KMg3ZnPAs2 (Pmm2)

KMg3ZnPAs2 was modelled from CsMg3ZnPAs2 (Pmm2) by replacing Cs by K.

The geometry is from r2SCAN (our DFT code, 500 eV cutoff) under symmetry constraints. Single-point runs followed with the hybrid HSE06 (our DFT code). Values from PBEsol (our DFT code) follow a separate relaxation.

Computing times, on virtual CPUs of a shared AMD EPYC server
Method | k-points | One run
r2SCAN (our DFT code) | 7×6×3 | 76 s on 1 CPU
PBEsol (our DFT code) | 7×6×3 | 37 s on 1 CPU
LAK (VASP) | 7×6×3 | not given
SCAN0 (VASP) | 4×4×2 | not given
HSE06 (our DFT code) | 4×4×2 | 1.9 min on 1 CPU
One run is the wall time to compute the 8-atom cell from scratch, at fixed geometry with those k-points, plus any analysis of its bands, orbitals and charges, which differs between methods.

The formation energy's elemental references include orthorhombic P.

data_KMg3ZnPAs2
_symmetry_space_group_name_H-M 'Pmm2'
_symmetry_Int_Tables_number 25
_cell_length_a 4.242
_cell_length_b 4.387
_cell_length_c 10.201
_cell_angle_alpha 90
_cell_angle_beta 90
_cell_angle_gamma 90
loop_
_atom_site_label
_atom_site_fract_x
_atom_site_fract_y
_atom_site_fract_z
Mg1 0 0.5 0.3467
Mg2 0.5 0 0.3359
Mg3 0.5 0 0.6536
P1 0 0 0.4992
Zn1 0 0.5 0.6628
As1 0.5 0.5 0.2025
As2 0.5 0.5 0.7909
K1 0 0 0.0017

Property | Method and value
Band gap (eV) | r2SCAN gives 1.48, HSE06 gives 1.72, PBEsol gives 1.00
Formation energy (eV/atom) | r2SCAN gives −0.697, PBEsol gives −0.539
Volume per atom (Å³) | r2SCAN gives 23.73, PBEsol gives 23.19
Bulk modulus (GPa) | PBEsol gives 31
Long-wavelength refractive index | r2SCAN gives 2.66
Shear modulus (GPa) | PBEsol gives 13

In r2SCAN the gap is indirect; the valence edge is mainly As p and P p. SCAN0 typically makes a semiconductor's gap 0.7 eV too wide. The hybrid SCAN0 in the program VASP disagrees on the band gap, giving 2.60 eV.

At 0 K, r2SCAN finds a vibration that is very soft or unstable.